Relaxed structures: LaMn2Ge2

In LaMn2Ge2, a fraction x of the Mn atoms was replaced by Co. Every composition used one cell of 10 atoms with 4 of these sites, and the atoms and the lattice relaxed.

LaMn2Ge2 (Fmmm), spin-polarized, relaxed in r2SCAN:
{"group": "Fmmm", "cell": {"a": 5.999, "b": 6.004, "c": 11.172}, "sites": [["Ge", "8i", 0, 0, 0.3826], ["La", "4a", 0, 0, 0], ["Mn", "8f", 0.25, 0.25, 0.25]]}

LaMn2Ge2 (Fmmm), spin-polarized, relaxed in PBEsol:
{"group": "Fmmm", "cell": {"a": 5.657, "b": 5.659, "c": 10.907}, "sites": [["Ge", "8i", 0, 0, 0.3729], ["La", "4a", 0, 0, 0], ["Mn", "8f", 0.25, 0.25, 0.25]]}

LaMn2Ge2 (Fmmm), spin-polarized, relaxed in r2SCAN+rVV10:
{"group": "Fmmm", "cell": {"a": 5.974, "b": 5.978, "c": 11.121}, "sites": [["Ge", "8i", 0, 0, 0.3828], ["La", "4a", 0, 0, 0], ["Mn", "8f", 0.25, 0.25, 0.25]]}

LaMn2Ge2 (Fmmm), spin-polarized, relaxed in HSE06:
{"group": "Fmmm", "cell": {"a": 6.058, "b": 6.062, "c": 11.248}, "sites": [["Ge", "8i", 0, 0, 0.3854], ["La", "4a", 0, 0, 0], ["Mn", "8f", 0.25, 0.25, 0.25]]}

LaMn2Ge2 (Fmmm), spin-polarized, relaxed in HSEsol:
{"group": "Fmmm", "cell": {"a": 5.992, "b": 5.993, "c": 11.122}, "sites": [["Ge", "8i", 0, 0, 0.3852], ["La", "4a", 0, 0, 0], ["Mn", "8f", 0.25, 0.25, 0.25]]}

La2Mn3CoGe4 (C222), spin-polarized, relaxed in PBEsol:
{"group": "C222", "cell": {"a": 5.701, "b": 10.616, "c": 5.698}, "sites": [["Co", "2d", 0, 0, 0.5], ["Ge", "8l", 0.25, 0.3793, 0.2508], ["La", "4k", 0.25, 0.25, 0.7496], ["Mn", "2a", 0, 0, 0], ["Mn", "2b", 0, 0.5, 0], ["Mn", "2c", 0, 0.5, 0.5]]}

La2Mn3CoGe4 (C222), spin-polarized, relaxed in HSEsol:
{"group": "C222", "cell": {"a": 5.931, "b": 10.977, "c": 5.898}, "sites": [["Co", "2d", 0, 0, 0.5], ["Ge", "8l", 0.2456, 0.1338, 0.2556], ["La", "4k", 0.25, 0.25, 0.751], ["Mn", "2a", 0, 0, 0], ["Mn", "2b", 0, 0.5, 0], ["Mn", "2c", 0, 0.5, 0.5]]}

LaMnCoGe2 (I-4m2), spin-polarized, relaxed in r2SCAN (doubtful):
{"group": "I-4m2", "cell": {"a": 4.186, "c": 10.542}, "sites": [["Co", "2c", 0, 0.5, 0.25], ["Ge", "4e", 0, 0, 0.3742], ["La", "2a", 0, 0, 0], ["Mn", "2d", 0, 0.5, 0.75]]}

LaMnCoGe2 (I-4m2), spin-polarized, relaxed in PBEsol:
{"group": "I-4m2", "cell": {"a": 4.052, "c": 10.42}, "sites": [["Co", "2c", 0, 0.5, 0.25], ["Ge", "4e", 0, 0, 0.3694], ["La", "2a", 0, 0, 0], ["Mn", "2d", 0, 0.5, 0.75]]}

LaMnCoGe2 (started in I-4m2), spin-polarized, relaxed in r2SCAN+rVV10 (doubtful):
{"group": "F222", "cell": {"a": 5.833, "b": 5.835, "c": 10.752}, "sites": [["Co", "4c", 0.25, 0.25, 0.25], ["Ge", "8g", 0, 0, 0.3778], ["La", "4a", 0, 0, 0], ["Mn", "4d", 0.25, 0.25, 0.75]]}

LaMnCoGe2 (started in I-4m2), spin-polarized, relaxed in HSE06 (doubtful):
{"group": "F222", "cell": {"a": 5.903, "b": 5.909, "c": 11.088}, "sites": [["Co", "4d", 0.25, 0.25, 0.75], ["Ge", "8g", 0, 0, 0.3842], ["La", "4a", 0, 0, 0], ["Mn", "4c", 0.25, 0.25, 0.25]]}

LaMnCoGe2 (started in I-4m2), spin-polarized, relaxed in HSEsol (doubtful):
{"group": "F222", "cell": {"a": 5.829, "b": 5.835, "c": 10.943}, "sites": [["Co", "4d", 0.25, 0.25, 0.75], ["Ge", "8g", 0, 0, 0.3836], ["La", "4a", 0, 0, 0], ["Mn", "4c", 0.25, 0.25, 0.25]]}

La2MnCo3Ge4 (C222), spin-polarized, relaxed in PBEsol (doubtful):
{"group": "C222", "cell": {"a": 5.746, "b": 10.171, "c": 5.742}, "sites": [["Co", "2a", 0, 0, 0], ["Co", "2b", 0, 0.5, 0], ["Co", "2d", 0, 0, 0.5], ["Ge", "8l", 0.2469, 0.1151, 0.2467], ["La", "4k", 0.25, 0.25, 0.7496], ["Mn", "2c", 0, 0.5, 0.5]]}

La2MnCo3Ge4 (C222), spin-polarized, relaxed in HSEsol (doubtful):
{"group": "C222", "cell": {"a": 5.96, "b": 10.389, "c": 5.955}, "sites": [["Co", "2a", 0, 0, 0], ["Co", "2b", 0, 0.5, 0], ["Co", "2d", 0, 0, 0.5], ["Ge", "8l", 0.2457, 0.1268, 0.2449], ["La", "4k", 0.25, 0.25, 0.7559], ["Mn", "2c", 0, 0.5, 0.5]]}

LaCo2Ge2 (I4/mmm), relaxed in r2SCAN+rVV10:
{"group": "I4/mmm", "cell": {"a": 4.013, "c": 10.435}, "sites": [["Co", "4d", 0, 0.5, 0.25], ["Ge", "4e", 0, 0, 0.3637], ["La", "2a", 0, 0, 0]]}

LaCo2Ge2 (started in I4/mmm), relaxed in HSEsol:
{"group": "Fmmm", "cell": {"a": 5.641, "b": 5.642, "c": 10.244}, "sites": [["Co", "8f", 0.25, 0.25, 0.25], ["Ge", "8i", 0, 0, 0.3634], ["La", "4a", 0, 0, 0]]}
